Relaxed structures: ReO3

The amount of Ta in ReO3 was varied, by putting it in place of one Re atom in cells of 36 and 16 atoms. In each cell the atoms and the lattice relaxed.

Ta substituting for Re in ReO3 (Pm-3m), 11.1% Ta, relaxed in r2SCAN (VASP):
{"group": "R-3", "cell": {"a": 9.262, "c": 19.619}, "sites": [["O", "9d", 0, 0.5, 0.5], ["O", "18f", 0.0006, 0.1728, 0.943], ["O", "18f", 0.0011, 0.4976, 0.1666], ["O", "18f", 0.0017, 0.1661, 0.2777], ["O", "18f", 0.0021, 0.8351, 0.3893], ["Re", "6c", 0, 0, 0.3334], ["Re", "18f", 0.0003, 0.3346, 0.8887], ["Ta", "3a", 0, 0, 0]]}

Ta substituting for Re in ReO3 (Pm-3m), 11.1% Ta, relaxed in PBEsol (Quantum ESPRESSO):
{"group": "R-3", "cell": {"a": 9.231, "c": 19.553}, "sites": [["O", "9d", 0, 0.5, 0.5], ["O", "18f", 0.0005, 0.1733, 0.9429], ["O", "18f", 0.0012, 0.4974, 0.1666], ["O", "18f", 0.0018, 0.166, 0.2777], ["O", "18f", 0.0024, 0.8353, 0.3894], ["Re", "6c", 0, 0, 0.3337], ["Re", "18f", 0.0008, 0.3355, 0.8887], ["Ta", "3a", 0, 0, 0]]}

Ta substituting for Re in ReO3 (Pm-3m), 25% Ta, relaxed in r2SCAN (VASP) (doubtful):
{"group": "Im-3m", "cell": {"a": 7.596}, "sites": [["O", "12d", 0, 0.25, 0.5], ["O", "12e", 0, 0, 0.2569], ["Re", "6b", 0, 0, 0.5], ["Ta", "2a", 0, 0, 0]]}

Ta substituting for Re in ReO3 (Pm-3m), 25% Ta, relaxed in PBEsol (Quantum ESPRESSO):
{"group": "Im-3m", "cell": {"a": 7.575}, "sites": [["O", "12d", 0, 0.25, 0.5], ["O", "12e", 0, 0, 0.2571], ["Re", "6b", 0, 0, 0.5], ["Ta", "2a", 0, 0, 0]]}

Ta substituting for Re in ReO3 (Pm-3m), 25% Ta, relaxed in LDA (GPAW):
{"group": "Im-3m", "cell": {"a": 7.483}, "sites": [["O", "12d", 0, 0.25, 0.5], ["O", "12e", 0, 0, 0.2577], ["Re", "6b", 0, 0, 0.5], ["Ta", "2a", 0, 0, 0]]}
